Relaxed structures: BiVO4

In BiVO4, a fraction x of the Bi atoms was replaced by Sb. Every composition used one cell of 12 atoms with 2 of these sites, and the atoms and the lattice relaxed.

BiVO4 (C2), relaxed in PBEsol+U (VASP):
{"group": "C2", "cell": {"a": 7.518, "b": 5.434, "c": 5.267, "beta": 123.45}, "sites": [["Bi", "2a", 0, 0.969, 0], ["O", "4c", 0.1353, 0.2418, 0.845], ["O", "4c", 0.1981, 0.5933, 0.5363], ["V", "2b", 0, 0.4087, 0.5]]}

BiVO4 (C2), relaxed in r2SCAN+D3(BJ)-ATM (our DFT code):
{"group": "C2", "cell": {"a": 7.678, "b": 5.392, "c": 5.228, "beta": 123.84}, "sites": [["Bi", "2a", 0, 0.9712, 0], ["O", "4c", 0.1249, 0.2395, 0.8381], ["O", "4c", 0.1929, 0.5928, 0.5394], ["V", "2b", 0, 0.4121, 0.5]]}

BiVO4 (C2), relaxed in r2SCANh (our DFT code):
{"group": "C2", "cell": {"a": 7.733, "b": 5.494, "c": 5.251, "beta": 123.75}, "sites": [["Bi", "2a", 0, 0.9804, 0], ["O", "4c", 0.1185, 0.2409, 0.8337], ["O", "4c", 0.1928, 0.5872, 0.5456], ["V", "2b", 0, 0.4113, 0.5]]}

BiSbV2O8 (P2), relaxed in PBEsol+U (VASP):
{"group": "P2", "cell": {"a": 5.25, "b": 5.602, "c": 6.437, "beta": 100.56}, "sites": [["Bi", "1d", 0.5, 0.4748, 0.5], ["O", "2e", 0.1487, 0.0857, 0.7073], ["O", "2e", 0.2162, 0.7425, 0.3795], ["O", "2e", 0.2781, 0.2423, 0.1254], ["O", "2e", 0.3469, 0.5812, 0.8005], ["Sb", "1a", 0, 0.0049, 0], ["V", "1b", 0, 0.9078, 0.5], ["V", "1c", 0.5, 0.405, 0]]}

BiSbV2O8 (P2), relaxed in r2SCAN+D3(BJ)-ATM (our DFT code):
{"group": "P2", "cell": {"a": 5.227, "b": 5.531, "c": 6.507, "beta": 98.68}, "sites": [["Bi", "1d", 0.5, 0.474, 0.5], ["O", "2e", 0.1387, 0.0859, 0.7012], ["O", "2e", 0.2196, 0.7392, 0.3898], ["O", "2e", 0.2752, 0.2402, 0.1145], ["O", "2e", 0.3577, 0.5832, 0.8052], ["Sb", "1a", 0, 0.0047, 0], ["V", "1b", 0, 0.9101, 0.5], ["V", "1c", 0.5, 0.4103, 0]]}

BiSbV2O8 (P2), relaxed in r2SCANh (our DFT code):
{"group": "P2", "cell": {"a": 5.26, "b": 5.637, "c": 6.569, "beta": 98.22}, "sites": [["Bi", "1d", 0.5, 0.484, 0.5], ["O", "2e", 0.13, 0.0819, 0.7], ["O", "2e", 0.2221, 0.7416, 0.3976], ["O", "2e", 0.2729, 0.2402, 0.1066], ["O", "2e", 0.3655, 0.5774, 0.8066], ["Sb", "1a", 0, 0.0102, 0], ["V", "1b", 0, 0.9111, 0.5], ["V", "1c", 0.5, 0.4084, 0]]}

SbVO4 (C2), relaxed in r2SCAN (our DFT code) (doubtful: two programs disagree under PBEsol):
{"group": "C2", "cell": {"a": 7.932, "b": 5.732, "c": 5.299, "beta": 124.13}, "sites": [["O", "4c", 0.094, 0.2394, 0.8255], ["O", "4c", 0.1996, 0.5756, 0.5812], ["Sb", "2a", 0, 0.0093, 0], ["V", "2b", 0, 0.4088, 0.5]]}

SbVO4 (C2), relaxed in PBEsol (our DFT code) (doubtful: two programs disagree under PBEsol):
{"group": "C2", "cell": {"a": 7.792, "b": 5.769, "c": 5.26, "beta": 123.86}, "sites": [["O", "4c", 0.1026, 0.2411, 0.8306], ["O", "4c", 0.2003, 0.5741, 0.5715], ["Sb", "2a", 0, 0.0104, 0], ["V", "2b", 0, 0.4072, 0.5]]}

SbVO4 (C2), relaxed in PBEsol+U (VASP):
{"group": "C2", "cell": {"a": 7.703, "b": 5.753, "c": 5.259, "beta": 123.28}, "sites": [["O", "4c", 0.1084, 0.2405, 0.8364], ["O", "4c", 0.2048, 0.5765, 0.57], ["Sb", "2a", 0, 0.0074, 0], ["V", "2b", 0, 0.4067, 0.5]]}

SbVO4 (C2), relaxed in HSE06 (our DFT code):
{"group": "C2", "cell": {"a": 8.174, "b": 5.916, "c": 5.388, "beta": 124.91}, "sites": [["O", "4c", 0.0778, 0.2416, 0.8135], ["O", "4c", 0.1957, 0.5687, 0.5964], ["Sb", "2a", 0, 0.0198, 0], ["V", "2b", 0, 0.4077, 0.5]]}
